Relaxed structures: Mg5Y

Films of Mg5Y with (101) faces were cut to different thicknesses. Each has the bulk's composition, and bare surfaces. Indices refer to the conventional cell of the ordered crystal (P4/mmm). On the tetragonal axes of the simpler crystal in which Mg and Y aren't told apart, (101) is of the type {301}. The in-plane lattice was held at the bulk's, and all atoms relaxed.

Mg5Y (P4/mmm), relaxed in LDA (our DFT code):
{"group": "P4/mmm", "cell": {"a": 3.458, "c": 11.439}, "sites": [["Mg", "1d", 0.5, 0.5, 0.5], ["Mg", "2g", 0, 0, 0.3407], ["Mg", "2h", 0.5, 0.5, 0.1866], ["Y", "1a", 0, 0, 0]]}

Mg5Y (P4/mmm), relaxed in r2SCAN+D3(BJ) (our DFT code):
{"group": "P4/mmm", "cell": {"a": 3.496, "c": 11.561}, "sites": [["Mg", "1d", 0.5, 0.5, 0.5], ["Mg", "2g", 0, 0, 0.3428], ["Mg", "2h", 0.5, 0.5, 0.1906], ["Y", "1a", 0, 0, 0]]}

The (101) surface of Mg5Y (P4/mmm), 6.7 Å film, relaxed in r2SCAN (our DFT code):
12
Lattice="12.1657 0 0 0 3.5249 0 0 0 18.6073" pbc="T T F"
Mg 7.619 0 6.677
Mg 1.715 1.762 6.722
Mg 5.04 1.762 7.272
Y 11.111 0 7.455
Mg 3.076 0 8.936
Mg 8.68 1.762 8.92
Mg 6.187 0 9.671
Mg 0.582 1.762 9.687
Y 10.317 0 11.152
Mg 4.223 1.762 11.335
Mg 1.644 0 11.93
Mg 7.548 1.762 11.886

The (101) surface of Mg5Y (P4/mmm), 6.7 Å film, relaxed in PBEsol (VASP):
12
Lattice="12.098 0 0 0 3.5052 0 0 0 18.6073" pbc="T T F"
Mg 7.604 0 6.68
Mg 1.702 1.753 6.735
Mg 4.997 1.753 7.235
Y 11.045 0 7.499
Mg 8.65 1.753 8.927
Mg 3.065 0 8.961
Mg 6.146 0 9.646
Mg 0.561 1.753 9.68
Y 10.264 0 11.108
Mg 4.214 1.753 11.372
Mg 1.607 0 11.927
Mg 7.509 1.753 11.873

The (101) surface of Mg5Y (P4/mmm), 6.7 Å film, relaxed in LDA (our DFT code):
12
Lattice="11.9501 0 0 0 3.4581 0 0 0 18.6073" pbc="T T F"
Mg 7.52 0 6.708
Mg 1.681 1.729 6.761
Mg 4.943 1.729 7.262
Y 10.913 0 7.538
Mg 8.532 1.729 8.928
Mg 3.03 0 8.96
Mg 6.068 0 9.647
Mg 0.566 1.729 9.679
Y 10.135 0 11.069
Mg 4.156 1.729 11.345
Mg 7.418 1.729 11.846
Mg 1.579 0 11.9

The (101) surface of Mg5Y (P4/mmm), 6.7 Å film, relaxed in r2SCAN+D3(BJ) (our DFT code):
12
Lattice="12.0765 0 0 0 3.4959 0 0 0 18.6073" pbc="T T F"
Mg 7.567 0 6.666
Mg 1.717 1.748 6.718
Mg 5.004 1.748 7.26
Y 11.031 0 7.452
Mg 3.055 0 8.946
Mg 8.61 1.748 8.921
Mg 6.139 0 9.662
Mg 0.584 1.748 9.687
Y 10.241 0 11.156
Mg 4.191 1.748 11.348
Mg 1.627 0 11.941
Mg 7.478 1.748 11.889

The (101) surface of Mg5Y (P4/mmm), 10.0 Å film, relaxed in r2SCAN (our DFT code):
18
Lattice="12.1657 0 0 0 3.5249 0 0 0 21.941" pbc="T T F"
Mg 7.655 0 6.514
Mg 1.75 1.762 6.575
Y 11.231 0 7.448
Mg 5.182 1.762 7.425
Mg 8.673 1.762 8.711
Mg 2.979 0 8.755
Mg 6.407 0 9.805
Mg 0.671 1.762 9.824
Y 10.23 0 10.971
Mg 4.147 1.762 10.971
Mg 1.888 0 12.136
Mg 7.624 1.762 12.117
Mg 5.316 0 13.186
Mg 11.788 1.762 13.23
Y 9.229 0 14.493
Mg 3.112 1.762 14.516
Mg 0.64 0 15.427
Mg 6.545 1.762 15.366

The (101) surface of Mg5Y (P4/mmm), 10.0 Å film, relaxed in PBEsol (VASP):
18
Lattice="12.098 0 0 0 3.5052 0 0 0 21.941" pbc="T T F"
Mg 7.628 0 6.547
Mg 1.722 1.753 6.566
Mg 5.12 1.753 7.406
Y 11.176 0 7.502
Mg 8.66 1.753 8.742
Mg 2.932 0 8.762
Mg 6.367 0 9.789
Mg 0.632 1.753 9.842
Y 10.173 0 10.971
Mg 4.124 1.753 10.971
Mg 7.617 1.753 12.099
Mg 1.882 0 12.152
Mg 5.317 0 13.179
Mg 11.687 1.753 13.199
Y 9.171 0 14.44
Mg 3.129 1.753 14.535
Mg 0.621 0 15.394
Mg 6.527 1.753 15.375

The (101) surface of Mg5Y (P4/mmm), 10.0 Å film, relaxed in LDA (our DFT code):
18
Lattice="11.9501 0 0 0 3.4581 0 0 0 21.941" pbc="T T F"
Mg 7.535 0 6.611
Mg 1.697 1.729 6.614
Mg 5.054 1.729 7.461
Y 11.04 0 7.553
Mg 2.89 0 8.785
Mg 8.552 1.729 8.774
Mg 6.291 0 9.81
Mg 0.622 1.729 9.854
Y 10.049 0 10.971
Mg 4.074 1.729 10.971
Mg 1.857 0 12.131
Mg 7.526 1.729 12.087
Mg 5.258 0 13.156
Mg 11.546 1.729 13.167
Y 9.058 0 14.388
Mg 3.093 1.729 14.48
Mg 0.613 0 15.33
Mg 6.451 1.729 15.327

The (101) surface of Mg5Y (P4/mmm), 10.0 Å film, relaxed in r2SCAN+D3(BJ) (our DFT code):
18
Lattice="12.0765 0 0 0 3.4959 0 0 0 21.941" pbc="T T F"
Mg 7.61 0 6.516
Mg 1.761 1.748 6.583
Mg 5.15 1.748 7.43
Y 11.155 0 7.456
Mg 8.604 1.748 8.72
Mg 2.963 0 8.767
Mg 6.356 0 9.807
Mg 0.674 1.748 9.833
Y 10.155 0 10.971
Mg 4.117 1.748 10.971
Mg 1.878 0 12.134
Mg 7.56 1.748 12.108
Mg 5.271 0 13.174
Mg 11.706 1.748 13.221
Y 9.156 0 14.485
Mg 3.084 1.748 14.511
Mg 0.624 0 15.425
Mg 6.473 1.748 15.358

The (101) surface of Mg5Y (P4/mmm), 13.3 Å film, relaxed in r2SCAN (our DFT code):
24
Lattice="12.1657 0 0 0 3.5249 0 0 0 25.2747" pbc="T T F"
Mg 7.647 0 6.572
Mg 1.73 1.762 6.653
Mg 5.129 1.762 7.272
Y 11.184 0 7.439
Mg 3.072 0 8.806
Mg 8.683 1.762 8.779
Mg 6.278 0 9.66
Mg 0.7 1.762 9.707
Y 10.365 0 10.997
Mg 4.182 1.762 11.091
Mg 7.626 1.762 11.873
Mg 1.778 0 11.996
Mg 5.549 0 13.279
Mg 11.867 1.762 13.401
Mg 3.145 1.762 14.183
Y 9.128 0 14.278
Mg 1.049 0 15.615
Mg 6.627 1.762 15.567
Mg 4.255 0 16.469
Mg 10.81 1.762 16.495
Y 8.309 0 17.836
Mg 2.199 1.762 18.003
Mg 5.597 1.762 18.621
Mg 11.845 0 18.703

The (101) surface of Mg5Y (P4/mmm), 13.3 Å film, relaxed in PBEsol (VASP):
24
Lattice="12.098 0 0 0 3.5052 0 0 0 25.2747" pbc="T T F"
Mg 7.634 0 6.606
Mg 1.703 1.753 6.649
Mg 5.081 1.753 7.236
Y 11.116 0 7.469
Mg 3.054 0 8.814
Mg 8.679 1.753 8.822
Mg 6.238 0 9.646
Mg 0.66 1.753 9.691
Y 10.324 0 11.01
Mg 4.161 1.753 11.111
Mg 7.622 1.753 11.867
Mg 1.731 0 11.98
Mg 5.555 0 13.295
Mg 11.763 1.753 13.408
Mg 3.125 1.753 14.163
Y 9.06 0 14.264
Mg 1.048 0 15.629
Mg 6.626 1.753 15.584
Mg 4.233 0 16.461
Mg 10.705 1.753 16.453
Y 8.269 0 17.805
Mg 2.206 1.753 18.039
Mg 5.583 1.753 18.626
Mg 11.75 0 18.668

The (101) surface of Mg5Y (P4/mmm), 13.3 Å film, relaxed in LDA (our DFT code):
24
Lattice="11.9501 0 0 0 3.4581 0 0 0 25.2747" pbc="T T F"
Mg 7.545 0 6.684
Mg 1.677 1.729 6.72
Mg 5.017 1.729 7.301
Y 10.978 0 7.548
Mg 3.015 0 8.857
Mg 8.568 1.729 8.875
Mg 6.157 0 9.683
Mg 0.654 1.729 9.731
Y 10.198 0 11.032
Mg 4.107 1.729 11.131
Mg 7.526 1.729 11.878
Mg 1.71 0 11.989
Mg 5.487 0 13.286
Mg 11.621 1.729 13.397
Mg 3.09 1.729 14.144
Y 8.949 0 14.242
Mg 6.543 1.729 15.543
Mg 1.04 0 15.591
Mg 4.182 0 16.417
Mg 10.58 1.729 16.4
Y 8.17 0 17.727
Mg 2.18 1.729 17.974
Mg 11.603 0 18.591
Mg 5.52 1.729 18.554

The (101) surface of Mg5Y (P4/mmm), 13.3 Å film, relaxed in r2SCAN+D3(BJ) (our DFT code):
24
Lattice="12.0765 0 0 0 3.4959 0 0 0 25.2747" pbc="T T F"
Mg 7.606 0 6.574
Mg 1.743 1.748 6.665
Mg 5.1 1.748 7.288
Y 11.109 0 7.45
Mg 3.058 0 8.83
Mg 8.616 1.748 8.791
Mg 6.236 0 9.672
Mg 0.699 1.748 9.716
Y 10.284 0 11.001
Mg 4.158 1.748 11.106
Mg 7.564 1.748 11.877
Mg 1.765 0 11.99
Mg 5.509 0 13.284
Mg 11.786 1.748 13.397
Mg 3.115 1.748 14.169
Y 9.066 0 14.274
Mg 1.037 0 15.602
Mg 6.575 1.748 15.559
Mg 4.215 0 16.444
Mg 10.734 1.748 16.483
Y 8.24 0 17.825
Mg 2.174 1.748 17.986
Mg 5.53 1.748 18.61
Mg 11.744 0 18.7

The (101) surface of Mg5Y (P4/mmm), 16.7 Å film, relaxed in r2SCAN (our DFT code):
30
Lattice="12.1657 0 0 0 3.5249 0 0 0 28.6084" pbc="T T F"
Mg 7.718 0 6.521
Mg 1.767 1.762 6.577
Mg 5.209 1.762 7.281
Y 11.258 0 7.433
Mg 3.084 0 8.713
Mg 8.714 1.762 8.74
Mg 6.346 0 9.681
Mg 0.774 1.762 9.74
Y 10.372 0 10.948
Mg 4.171 1.762 10.986
Mg 7.674 1.762 11.924
Mg 1.87 0 12.056
Mg 5.461 0 13.14
Mg 11.882 1.762 13.305
Y 9.263 0 14.304
Mg 3.18 1.762 14.304
Mg 6.643 1.762 15.303
Mg 0.898 0 15.469
Mg 4.489 0 16.552
Mg 10.851 1.762 16.685
Mg 2.188 1.762 17.623
Y 8.154 0 17.661
Mg 0.014 0 18.928
Mg 5.585 1.762 18.869
Mg 3.275 0 19.895
Mg 9.811 1.762 19.869
Y 7.267 0 21.175
Mg 1.151 1.762 21.327
Mg 4.592 1.762 22.031
Mg 10.807 0 22.087

The (101) surface of Mg5Y (P4/mmm), 16.7 Å film, relaxed in PBEsol (VASP):
30
Lattice="12.098 0 0 0 3.5052 0 0 0 28.6084" pbc="T T F"
Mg 7.709 0 6.567
Mg 1.735 1.753 6.571
Mg 5.168 1.753 7.261
Y 11.19 0 7.486
Mg 3.055 0 8.715
Mg 8.702 1.753 8.797
Mg 6.303 0 9.689
Mg 0.738 1.753 9.742
Y 10.331 0 10.968
Mg 4.13 1.753 11.001
Mg 7.68 1.753 11.938
Mg 1.824 0 12.06
Mg 5.455 0 13.139
Mg 11.772 1.753 13.31
Y 9.211 0 14.304
Mg 3.162 1.753 14.304
Mg 6.65 1.753 15.298
Mg 0.869 0 15.47
Mg 4.5 0 16.549
Mg 10.742 1.753 16.67
Y 8.091 0 17.641
Mg 2.194 1.753 17.607
Mg 0.021 0 18.919
Mg 5.586 1.753 18.866
Mg 9.72 1.753 19.811
Mg 3.269 0 19.894
Y 7.232 0 21.122
Mg 1.156 1.753 21.348
Mg 10.713 0 22.041
Mg 4.589 1.753 22.038

The (101) surface of Mg5Y (P4/mmm), 16.7 Å film, relaxed in LDA (our DFT code):
30
Lattice="11.9501 0 0 0 3.4581 0 0 0 28.6084" pbc="T T F"
Mg 7.62 0 6.655
Mg 1.727 1.729 6.683
Mg 5.113 1.729 7.353
Y 11.056 0 7.577
Mg 3.035 0 8.8
Mg 8.591 1.729 8.858
Mg 6.23 0 9.752
Mg 0.732 1.729 9.801
Y 10.201 0 10.998
Mg 4.09 1.729 11.063
Mg 7.589 1.729 11.97
Mg 1.803 0 12.088
Mg 5.4 0 13.172
Mg 11.62 1.729 13.307
Y 9.098 0 14.304
Mg 3.123 1.729 14.304
Mg 6.577 1.729 15.302
Mg 0.846 0 15.436
Mg 4.444 0 16.521
Mg 10.608 1.729 16.638
Mg 2.157 1.729 17.545
Y 7.996 0 17.61
Mg 5.515 1.729 18.807
Mg 0.016 0 18.856
Mg 3.212 0 19.808
Mg 9.605 1.729 19.751
Y 7.141 0 21.031
Mg 1.134 1.729 21.255
Mg 4.52 1.729 21.925
Mg 10.577 0 21.953

The (101) surface of Mg5Y (P4/mmm), 16.7 Å film, relaxed in r2SCAN+D3(BJ) (our DFT code):
30
Lattice="12.0765 0 0 0 3.4959 0 0 0 28.6084" pbc="T T F"
Mg 7.676 0 6.534
Mg 1.789 1.748 6.615
Mg 5.181 1.748 7.313
Y 11.187 0 7.461
Mg 3.077 0 8.764
Mg 8.647 1.748 8.759
Mg 6.304 0 9.708
Mg 0.774 1.748 9.771
Y 10.29 0 10.961
Mg 4.154 1.748 11.023
Mg 7.612 1.748 11.937
Mg 1.864 0 12.07
Mg 5.428 0 13.162
Mg 11.796 1.748 13.298
Y 9.195 0 14.304
Mg 3.156 1.748 14.304
Mg 6.593 1.748 15.31
Mg 0.885 0 15.446
Mg 4.449 0 16.539
Mg 10.778 1.748 16.671
Y 8.099 0 17.647
Mg 2.158 1.748 17.585
Mg 5.539 1.748 18.837
Mg 0.008 0 18.901
Mg 3.236 0 19.845
Mg 9.743 1.748 19.849
Y 7.202 0 21.147
Mg 1.131 1.748 21.295
Mg 4.524 1.748 21.993
Mg 10.713 0 22.074
